Relaxed structures: IrMoO5

Biaxial strain was applied to IrMoO5 in the (001) plane. Positive strain is tensile. Indices refer to the conventional cell of the ordered crystal (Amm2). The atoms and the rest of the lattice relaxed, so that the only stress is the imposed one.

IrMoO5 (Amm2), relaxed in LDA (SIESTA):
{"group": "Amm2", "cell": {"a": 3.73, "b": 3.87, "c": 12.274}, "sites": [["Ir", "2a", 0, 0, 0.8485], ["Mo", "2a", 0, 0, 0.1485], ["O", "2a", 0, 0, 0.0032], ["O", "2a", 0, 0, 0.3156], ["O", "2a", 0, 0, 0.6836], ["O", "2b", 0.5, 0, 0.1541], ["O", "2b", 0.5, 0, 0.8465]]}

IrMoO5 (Amm2), -2.4% biaxial strain in the (001) plane, relaxed in r2SCAN (VASP):
{"group": "Amm2", "cell": {"a": 3.672, "b": 3.828, "c": 12.52}, "sites": [["Ir", "2a", 0, 0, 0.8485], ["Mo", "2a", 0, 0, 0.1459], ["O", "2a", 0, 0, 0.0044], ["O", "2a", 0, 0, 0.3137], ["O", "2a", 0, 0, 0.6843], ["O", "2b", 0.5, 0, 0.1539], ["O", "2b", 0.5, 0, 0.8493]]}

IrMoO5 (Amm2), -2.4% biaxial strain in the (001) plane, relaxed in PBEsol (VASP):
{"group": "Amm2", "cell": {"a": 3.664, "b": 3.811, "c": 12.475}, "sites": [["Ir", "2a", 0, 0, 0.8489], ["Mo", "2a", 0, 0, 0.1462], ["O", "2a", 0, 0, 0.0037], ["O", "2a", 0, 0, 0.314], ["O", "2a", 0, 0, 0.6851], ["O", "2b", 0.5, 0, 0.1532], ["O", "2b", 0.5, 0, 0.8489]]}

IrMoO5 (Amm2), -2.4% biaxial strain in the (001) plane, relaxed in LDA (SIESTA):
{"group": "Amm2", "cell": {"a": 3.64, "b": 3.777, "c": 12.416}, "sites": [["Ir", "2a", 0, 0, 0.849], ["Mo", "2a", 0, 0, 0.1461], ["O", "2a", 0, 0, 0.0024], ["O", "2a", 0, 0, 0.3146], ["O", "2a", 0, 0, 0.6864], ["O", "2b", 0.5, 0, 0.1538], ["O", "2b", 0.5, 0, 0.8478]]}

IrMoO5 (Amm2), -1.2% biaxial strain in the (001) plane, relaxed in r2SCAN (VASP):
{"group": "Amm2", "cell": {"a": 3.717, "b": 3.875, "c": 12.448}, "sites": [["Ir", "2a", 0, 0, 0.8483], ["Mo", "2a", 0, 0, 0.1471], ["O", "2a", 0, 0, 0.0048], ["O", "2a", 0, 0, 0.3142], ["O", "2a", 0, 0, 0.6831], ["O", "2b", 0.5, 0, 0.1539], ["O", "2b", 0.5, 0, 0.8487]]}

IrMoO5 (Amm2), -1.2% biaxial strain in the (001) plane, relaxed in PBEsol (VASP):
{"group": "Amm2", "cell": {"a": 3.709, "b": 3.858, "c": 12.404}, "sites": [["Ir", "2a", 0, 0, 0.8486], ["Mo", "2a", 0, 0, 0.1473], ["O", "2a", 0, 0, 0.0041], ["O", "2a", 0, 0, 0.3144], ["O", "2a", 0, 0, 0.6837], ["O", "2b", 0.5, 0, 0.1534], ["O", "2b", 0.5, 0, 0.8484]]}

IrMoO5 (Amm2), -1.2% biaxial strain in the (001) plane, relaxed in LDA (SIESTA):
{"group": "Amm2", "cell": {"a": 3.685, "b": 3.824, "c": 12.342}, "sites": [["Ir", "2a", 0, 0, 0.8488], ["Mo", "2a", 0, 0, 0.1474], ["O", "2a", 0, 0, 0.0028], ["O", "2a", 0, 0, 0.3152], ["O", "2a", 0, 0, 0.685], ["O", "2b", 0.5, 0, 0.1538], ["O", "2b", 0.5, 0, 0.8471]]}

IrMoO5 (Amm2), +1.2% biaxial strain in the (001) plane, relaxed in LDA (SIESTA):
{"group": "Amm2", "cell": {"a": 3.775, "b": 3.917, "c": 12.211}, "sites": [["Ir", "2a", 0, 0, 0.8482], ["Mo", "2a", 0, 0, 0.1494], ["O", "2a", 0, 0, 0.0034], ["O", "2a", 0, 0, 0.3161], ["O", "2a", 0, 0, 0.6824], ["O", "2b", 0.5, 0, 0.1545], ["O", "2b", 0.5, 0, 0.8461]]}

IrMoO5 (Amm2), +2.4% biaxial strain in the (001) plane, relaxed in LDA (SIESTA):
{"group": "Amm2", "cell": {"a": 3.82, "b": 3.963, "c": 12.15}, "sites": [["Ir", "2a", 0, 0, 0.8478], ["Mo", "2a", 0, 0, 0.1503], ["O", "2a", 0, 0, 0.0036], ["O", "2a", 0, 0, 0.3166], ["O", "2a", 0, 0, 0.6812], ["O", "2b", 0.5, 0, 0.1549], ["O", "2b", 0.5, 0, 0.8457]]}

IrMoO5 (Amm2), +2.4% biaxial strain in the (001) plane, other dimensions held, relaxed in r2SCAN (VASP):
{"group": "Amm2", "cell": {"a": 3.853, "b": 4.016, "c": 12.383}, "sites": [["Ir", "2a", 0, 0, 0.8472], ["Mo", "2a", 0, 0, 0.149], ["O", "2a", 0, 0, 0.0059], ["O", "2a", 0, 0, 0.3141], ["O", "2a", 0, 0, 0.6815], ["O", "2b", 0.5, 0, 0.1539], ["O", "2b", 0.5, 0, 0.8485]]}

IrMoO5 (Amm2), +2.4% biaxial strain in the (001) plane, other dimensions held, relaxed in PBEsol (VASP):
{"group": "Amm2", "cell": {"a": 3.844, "b": 3.999, "c": 12.339}, "sites": [["Ir", "2a", 0, 0, 0.8476], ["Mo", "2a", 0, 0, 0.1493], ["O", "2a", 0, 0, 0.005], ["O", "2a", 0, 0, 0.3145], ["O", "2a", 0, 0, 0.6818], ["O", "2b", 0.5, 0, 0.1536], ["O", "2b", 0.5, 0, 0.8482]]}

IrMoO5 (Amm2), +2.4% biaxial strain in the (001) plane, other dimensions held, relaxed in LDA (SIESTA):
{"group": "Amm2", "cell": {"a": 3.82, "b": 3.963, "c": 12.274}, "sites": [["Ir", "2a", 0, 0, 0.848], ["Mo", "2a", 0, 0, 0.1496], ["O", "2a", 0, 0, 0.0037], ["O", "2a", 0, 0, 0.3153], ["O", "2a", 0, 0, 0.6829], ["O", "2b", 0.5, 0, 0.154], ["O", "2b", 0.5, 0, 0.8465]]}
